MgPt5Ag2 (I4/mmm)

The starting structure is a calculated one from the Alexandria database (agm005899481).

Method
Our DFT code relaxed the cell in r2SCAN, with our DFT code's soft PAW datasets, plane waves to 500 eV, Gaussian smearing of 0.1 eV. That geometry also served for the hybrid HSE06 (our DFT code). A copy was also relaxed with PBEsol (our DFT code) and the machine-learned potential PET-MAD-S 1.6.

Computing times, on virtual CPUs of a shared AMD EPYC server
Method | k-points | One run
r2SCAN (our DFT code) | 10×10×10 | 91 s on 1 CPU
r2SCAN (VASP) | 10×10×10 | not given
PBEsol (our DFT code) | 10×10×10 | 55 s on 1 CPU
r2SCAN+SOC (our DFT code) | 10×10×10 | 93 s on 2 CPUs
HSE06 (our DFT code) | 10×10×10 | 58 s on 16 CPUs
PET-MAD-S 1.6 | n/a | under 1 s on 1 CPU
One run is the wall time to compute the 8-atom cell from scratch, at fixed geometry with those k-points, plus any analysis of its bands, orbitals and charges, which differs between methods.

HSE06 tends to make a metal's bands too wide and its moments too large, so a GGA is often nearer to measurement. The density of states is a broadened average over interpolated bands, and can be 20% or more from the value at the Fermi level itself.

Properties
Property | r2SCAN | HSE06 | PBEsol | PET-MAD-S 1.6
Formation energy (eV/atom) | −0.304 | n/a | −0.257 | −0.291
Volume per atom (Å³) | 15.68 | n/a | 15.35 | 15.76
Bulk modulus (GPa) | n/a | n/a | 200 | 155
Density of states at E_F (states/eV per atom) | 0.73 | 0.57 | 0.77 | n/a
Shear modulus (GPa) | n/a | n/a | 67 | 51
Debye temperature from elasticity (K) | n/a | n/a | 271 | 238

It has no band gap in r2SCAN, and the states at the Fermi level are mainly Pt d. It has none in HSE06 either.

Stability
At 0 K, PBEsol finds no imaginary vibration at the zone centre.

Structure
The crystal is tetragonal (I4/mmm). Its primitive cell in JSON:
{"lattice_angstrom": [[-3.9593, 0.0, 0.0], [0.0, 3.9593, 0.0], [1.9797, 1.9797, -8.0018]], "species": ["Mg", "Ag", "Ag", "Pt", "Pt", "Pt", "Pt", "Pt"], "fractional": [[0.0, 0.0, 0.0], [0.7492, 0.2508, 0.4985], [0.2508, 0.7492, 0.5015], [0.5, 0.5, 0.0], [0.8808, 0.6192, 0.7616], [0.1192, 0.3808, 0.2384], [0.3808, 0.1192, 0.7616], [0.6192, 0.8808, 0.2384]]}